Relaxed structures: Ga3ScAl2N6

One point defect at a time was put into Ga3ScAl2N6: N vacancy (next to 3 Ga and 1 Sc); N vacancy (next to 1 Al and 3 Ga); Sc-on-Al antisite. The perfect cell has 36 atoms. Its lattice was held, and the atoms relaxed.

A neutral N vacancy (next to 3 Ga and 1 Sc) in Ga3ScAl2N6 (P31m), 36-atom cell, spin-polarized, relaxed in PBE (VASP):
{"group": "R3m", "cell": {"a": 9.752, "c": 15.47}, "sites": [["Al", "18c", 0.0008, 0.3339, 0.8314], ["Ga", "9b", 0.1055, 0.5527, 0.3332], ["Ga", "9b", 0.1071, 0.5535, 0.6666], ["Ga", "9b", 0.1099, 0.5549, 0.9985], ["N", "3a", 0, 0, 0.6338], ["N", "3a", 0, 0, 0.9653], ["N", "9b", 0.092, 0.546, 0.4603], ["N", "9b", 0.0926, 0.5463, 0.1265], ["N", "9b", 0.0948, 0.5474, 0.7943], ["N", "18c", 0.0008, 0.334, 0.6218], ["Sc", "3a", 0, 0, 0.1697], ["Sc", "3a", 0, 0, 0.4959], ["Sc", "3a", 0, 0, 0.8278]]}

A neutral N vacancy (next to 1 Al and 3 Ga) in Ga3ScAl2N6 (P31m), 36-atom cell, spin-polarized, relaxed in PBE (VASP):
{"group": "R3", "cell": {"a": 9.752, "c": 15.47}, "sites": [["Al", "3a", 0, 0, 0.1611], ["Al", "3a", 0, 0, 0.4989], ["Al", "3a", 0, 0, 0.8325], ["Al", "9b", 0.0009, 0.334, 0.4988], ["Ga", "9b", 0.1011, 0.211, 0.3311], ["Ga", "9b", 0.1049, 0.2188, 0.6667], ["Ga", "9b", 0.1056, 0.2201, 0.9992], ["N", "3a", 0, 0, 0.6225], ["N", "3a", 0, 0, 0.9563], ["N", "9b", 0, 0.6662, 0.6337], ["N", "9b", 0.0002, 0.3333, 0.6223], ["N", "9b", 0.091, 0.2118, 0.4602], ["N", "9b", 0.0912, 0.2123, 0.1284], ["N", "9b", 0.0921, 0.2124, 0.7944], ["Sc", "9b", 0.0002, 0.6658, 0.162]]}

A neutral Sc-on-Al antisite in Ga3ScAl2N6 (P31m), 36-atom cell, relaxed in PBE (VASP):
{"group": "R3", "cell": {"a": 9.752, "c": 15.47}, "sites": [["Al", "3a", 0, 0, 0.4982], ["Al", "3a", 0, 0, 0.8325], ["Al", "9b", 0.0022, 0.3385, 0.165], ["Ga", "9b", 0.104, 0.2185, 0.6666], ["Ga", "9b", 0.1071, 0.2212, 0.3348], ["Ga", "9b", 0.1079, 0.2235, 0.9977], ["N", "3a", 0, 0, 0.2968], ["N", "3a", 0, 0, 0.6221], ["N", "3a", 0, 0, 0.9572], ["N", "9b", 0.0015, 0.3333, 0.2883], ["N", "9b", 0.0019, 0.6667, 0.2997], ["N", "9b", 0.0888, 0.2117, 0.7941], ["N", "9b", 0.0955, 0.2128, 0.4615], ["N", "9b", 0.102, 0.2305, 0.1237], ["Sc", "3a", 0, 0, 0.163], ["Sc", "9b", 0.003, 0.668, 0.4953]]}
